Computed properties of LiFeSi2 (Cmcm)

LiFeSi2 was derived from LiNiSi2 (Cmcm; itself made from LaNiSi2 by substitution) by replacing Ni by Fe.

Method
PBE: plane-wave DFT (GPAW), gave the structure

Computing times, on virtual CPUs of a shared server
Method | k-points | One run
PBE (GPAW) | 10×11×11 | 4.7 min on 8 CPUs
One run is the wall time to compute the 8-atom cell from scratch, at fixed geometry with those k-points, plus any analysis of its bands, orbitals and charges, which differs between methods.

A machine-learned potential finds that this structure, once disturbed, distorts and gains at least 12 meV per atom. The density of states is a broadened average over interpolated bands, and can be 20% or more from the value at the Fermi level itself. The properties listed below are for a state with no moment on Fe.

Structure
The crystal is orthorhombic (Cmcm). Its primitive cell in JSON:
{"lattice_angstrom": [[0.0, 0.0, -3.801], [-3.0883, 0.0, 0.0], [-1.5442, 9.1884, 0.0]], "species": ["Li", "Li", "Si", "Si", "Si", "Si", "Fe", "Fe"], "fractional": [[0.75, 0.8931, 0.2138], [0.25, 0.1069, 0.7862], [0.75, 0.5403, 0.9194], [0.25, 0.4597, 0.0806], [0.75, 0.2608, 0.4785], [0.25, 0.7392, 0.5215], [0.75, 0.6659, 0.6683], [0.25, 0.3341, 0.3317]]}

Properties
Property | PBE
Formation energy (eV/atom) | −0.133
Volume per atom (Å³) | 13.48
Density of states at E_F (states/eV per atom) | 0.53

It has no band gap in PBE, and the states at the Fermi level are mainly Fe d. The machine-learned potential MACE-MPA-0 has no result, as it relaxes the crystal to another structure.